Orthorhombic V9Ga2Sn from first principles

The starting structure is Materials Project mp-1216496.

VASP relaxed the atoms and the lattice in PBE, with PBE PAW potentials (V_pv, Ga_d, Sn_d), a 520 eV cutoff, Gaussian smearing of 0.1 eV and 6×6×2 k-points along the computed cell's own vectors. The spins are collinear and spin–orbit coupling is left out, so no moment has an orbital part. An atom's moment is the part within a sphere round it, so the atoms' moments needn't add up to the cell's.

Computing times, on virtual CPUs of a shared Intel Xeon server
Method | k-points | Work | Runs | Total CPU time
PBE (VASP) | 6×6×2 | 1 cell of 24 atoms, relaxed | 3 | 7.4 h
A total includes any relaxation, mostly from another method's geometry, and further runs for band edges, spin states, other properties or references, whose cells and meshes can differ.

The PBE formation energy is against the pure elements, each relaxed by the same method, and has no fitted corrections. In a test on known compounds, such values lay typically 0.05 eV per atom from measured enthalpies, and over 0.18 in one case of ten. It doesn't show whether the crystal is stable against other compounds.

The crystal is orthorhombic, Pmmm (No. 47), with a = 4.840 Å, b = 4.869 Å, c = 14.526 Å. These and the sites are of the conventional cell, and the computed one has 24 atoms.

Element | Site | Position | Spin moment in PBE (μB)
V | 2s | 1/2, 0, 0.2401 | 0.01
V | 2s | 1/2, 0, 0.4180 | 0.01
V | 2s | 1/2, 0, 0.0809 | 0.00
V | 2k | 0.2369, 1/2, 0 | 0.01
V | 4x | 0.2639, 1/2, 0.3323 | 0.01
V | 4u | 0, 0.2574, 0.1585 | 0.01
V | 2n | 0, 0.2554, 1/2 | 0.01
Ga | 2t | 1/2, 1/2, 0.1656 | 0.00
Ga | 1h | 1/2, 1/2, 1/2 | 0.00
Ga | 1a | 0, 0, 0 | 0.00
Sn | 2q | 0, 0, 0.3295 | 0.00

Property | Method and value
Net spin moment of the 24-atom cell | PBE gives 0.15 μB
Formation energy | PBE gives −0.127 eV/atom
Volume | PBE gives 14.26 Å³ per atom

In PBE the state given has no atom with a moment of 0.1 μB or more, and no gap or one of under 0.1 eV. Its spins started with sizes of 2.5 μB on V. The crystal was relaxed from a start with parallel spins. No antiparallel start was tried, and one might keep its moments. The relaxation kept the symmetry of the atoms and their starting spins. Any distortions of under 0.02 Å were then averaged out.